Relaxed structures: CuAlO2

In CuAlO2, a fraction x of the Al atoms was replaced by Y. Every composition used one cell of 12 atoms with 3 of these sites, and the atoms and the lattice relaxed.

CuAlO2 (C2/m), relaxed in HSE06 (VASP):
{"group": "C2/m", "cell": {"a": 4.947, "b": 2.856, "c": 5.888, "beta": 106.25}, "sites": [["Al", "2d", 0, 0.5, 0.5], ["Cu", "2a", 0, 0, 0], ["O", "4i", 0.1101, 0, 0.3301]]}

CuAlO2 (started in C2/m), relaxed in PBEsol (VASP):
{"group": "R-3m", "cell": {"a": 2.851, "c": 16.926}, "sites": [["Al", "3b", 0, 0, 0.5], ["Cu", "3a", 0, 0, 0], ["O", "6c", 0, 0, 0.1096]]}

CuAlO2 (started in C2/m), relaxed in r2SCAN (VASP):
{"group": "R-3m", "cell": {"a": 2.843, "c": 16.973}, "sites": [["Al", "3b", 0, 0, 0.5], ["Cu", "3a", 0, 0, 0], ["O", "6c", 0, 0, 0.11]]}

CuAlO2 (started in C2/m), relaxed in optPBE-vdW (VASP):
{"group": "R-3m", "cell": {"a": 2.884, "c": 17.179}, "sites": [["Al", "3b", 0, 0, 0.5], ["Cu", "3a", 0, 0, 0], ["O", "6c", 0, 0, 0.1102]]}

Cu3YAl2O6 (C2/m), relaxed in HSE06 (VASP):
{"group": "C2/m", "cell": {"a": 5.308, "b": 9.203, "c": 5.946, "beta": 107.2}, "sites": [["Al", "4h", 0, 0.1666, 0.5], ["Cu", "2a", 0, 0, 0], ["Cu", "4g", 0, 0.3153, 0], ["O", "4i", 0.065, 0, 0.324], ["O", "8j", 0.1295, 0.3118, 0.3247], ["Y", "2d", 0, 0.5, 0.5]]}

Cu3YAl2O6 (C2/m), relaxed in r2SCAN (VASP):
{"group": "C2/m", "cell": {"a": 5.297, "b": 9.184, "c": 5.944, "beta": 107.26}, "sites": [["Al", "4h", 0, 0.1666, 0.5], ["Cu", "2a", 0, 0, 0], ["Cu", "4g", 0, 0.3133, 0], ["O", "4i", 0.0626, 0, 0.3235], ["O", "8j", 0.13, 0.3108, 0.3243], ["Y", "2d", 0, 0.5, 0.5]]}

Cu3YAl2O6 (C2/m), relaxed in optPBE-vdW (VASP):
{"group": "C2/m", "cell": {"a": 5.36, "b": 9.291, "c": 6.016, "beta": 107.28}, "sites": [["Al", "4h", 0, 0.1666, 0.5], ["Cu", "2a", 0, 0, 0], ["Cu", "4g", 0, 0.3158, 0], ["O", "4i", 0.0642, 0, 0.3243], ["O", "8j", 0.1296, 0.3116, 0.3251], ["Y", "2d", 0, 0.5, 0.5]]}

Cu3Y2AlO6 (C2/m), relaxed in PBEsol (VASP):
{"group": "C2/m", "cell": {"a": 5.703, "b": 9.898, "c": 5.945, "beta": 109.16}, "sites": [["Al", "2c", 0, 0, 0.5], ["Cu", "2b", 0, 0.5, 0], ["Cu", "4g", 0, 0.1419, 0], ["O", "4i", 0.1449, 0.5, 0.3217], ["O", "8j", 0.0852, 0.1459, 0.3227], ["Y", "4h", 0, 0.3331, 0.5]]}

Cu3Y2AlO6 (C2/m), relaxed in r2SCAN (VASP):
{"group": "C2/m", "cell": {"a": 5.717, "b": 9.922, "c": 5.976, "beta": 109.05}, "sites": [["Al", "2c", 0, 0, 0.5], ["Cu", "2b", 0, 0.5, 0], ["Cu", "4g", 0, 0.1408, 0], ["O", "4i", 0.1463, 0.5, 0.3215], ["O", "8j", 0.0847, 0.145, 0.3227], ["Y", "4h", 0, 0.3331, 0.5]]}

Cu3Y2AlO6 (C2/m), relaxed in optPBE-vdW (VASP):
{"group": "C2/m", "cell": {"a": 5.772, "b": 10.01, "c": 6.046, "beta": 108.97}, "sites": [["Al", "2c", 0, 0, 0.5], ["Cu", "2b", 0, 0.5, 0], ["Cu", "4g", 0, 0.1442, 0], ["O", "4i", 0.1455, 0.5, 0.3224], ["O", "8j", 0.0858, 0.146, 0.3234], ["Y", "4h", 0, 0.3331, 0.5]]}

CuYO2 (started in C2/m), relaxed in PBEsol (VASP):
{"group": "R-3m", "cell": {"a": 3.511, "c": 16.934}, "sites": [["Cu", "3a", 0, 0, 0], ["O", "6c", 0, 0, 0.1067], ["Y", "3b", 0, 0, 0.5]]}

CuYO2 (C2/m), relaxed in optPBE-vdW (VASP):
{"group": "C2/m", "cell": {"a": 6.153, "b": 3.552, "c": 6.113, "beta": 109.57}, "sites": [["Cu", "2a", 0, 0, 0], ["O", "4i", 0.1068, 0, 0.32], ["Y", "2d", 0, 0.5, 0.5]]}
